Computed properties of Ti2ZrS3Se3 (P3m1)

Ti2ZrS3Se3 was modelled from Hf2ZrS3Se3 (P3m1; itself made from HfS2 by substitution) by replacing Hf by Ti.

VASP relaxed the cell in rev-vdW-DF2, with PBE PAW potentials (S, Ti_sv, Se, Zr_sv), a 450 eV cutoff, Gaussian smearing of 0.1 eV.

Computing times, on virtual CPUs of a shared server
Method | k-points | One run
rev-vdW-DF2 (VASP) | 10×10×2 | 2.9 min on 2 CPUs
One run is the wall time to compute the 9-atom cell from scratch, at fixed geometry with those k-points, plus any analysis of its bands, orbitals and charges, which differs between methods.

The density of states is a broadened average over interpolated bands, and can be 20% or more from the value at the Fermi level itself. The orbitals' densities at the program's own Fermi level add up to more than the rev-vdW-DF2 density of states. Two such values in three are over 10% too low, and some by half. The formation energy's elemental references include the S8 molecule.

data_Ti2ZrS3Se3
_symmetry_space_group_name_H-M 'P3m1'
_symmetry_Int_Tables_number 156
_cell_length_a 3.531
_cell_length_b 3.531
_cell_length_c 17.644
_cell_angle_alpha 90
_cell_angle_beta 90
_cell_angle_gamma 120
loop_
_atom_site_label
_atom_site_fract_x
_atom_site_fract_y
_atom_site_fract_z
S1 0.3333 0.6667 0.0809
S2 0.3333 0.6667 0.4086
S3 0.6667 0.3333 0.9257
Se1 0.6667 0.3333 0.2438
Se2 0.6667 0.3333 0.5711
Se3 0.3333 0.6667 0.7646
Zr1 0 0 0.6679
Ti1 0 0 0.0034
Ti2 0 0 0.334

Property | rev-vdW-DF2
Formation energy (eV/atom) | −1.346
Volume per atom (Å³) | 21.17
Density of states at E_F (states/eV per atom) | 0.23

It has no band gap in rev-vdW-DF2.